Relaxed structures: MgCd

The crystal structure of MgCd was changed from Pmma to P4/mmm or CuPt type. The composition was held, and the atoms and the lattice relaxed within each structure's symmetry.

MgCd (Pmma), relaxed in LDA (Quantum ESPRESSO):
{"group": "Pmma", "cell": {"a": 4.844, "b": 3.167, "c": 5.103}, "sites": [["Cd", "2e", 0.25, 0, 0.8183], ["Mg", "2f", 0.25, 0.5, 0.3134]]}

MgCd (P4/mmm), relaxed in PBEsol (VASP):
{"group": "P4/mmm", "cell": {"a": 3.25, "c": 3.895}, "sites": [["Cd", "1a", 0, 0, 0], ["Mg", "1d", 0.5, 0.5, 0.5]]}

MgCd (P4/mmm), relaxed in LDA (Quantum ESPRESSO):
{"group": "P4/mmm", "cell": {"a": 3.203, "c": 3.834}, "sites": [["Cd", "1a", 0, 0, 0], ["Mg", "1d", 0.5, 0.5, 0.5]]}

MgCd (R-3m), relaxed in PBEsol (VASP):
{"group": "R-3m", "cell": {"a": 3.214, "c": 14.258}, "sites": [["Cd", "3a", 0, 0, 0], ["Mg", "3b", 0, 0, 0.5]]}

MgCd (R-3m), relaxed in LDA (Quantum ESPRESSO):
{"group": "R-3m", "cell": {"a": 3.173, "c": 14.011}, "sites": [["Cd", "3a", 0, 0, 0], ["Mg", "3b", 0, 0, 0.5]]}

MgCd (R-3m), relaxed in r2SCAN (VASP):
{"group": "R-3m", "cell": {"a": 3.23, "c": 14.394}, "sites": [["Cd", "3a", 0, 0, 0], ["Mg", "3b", 0, 0, 0.5]]}
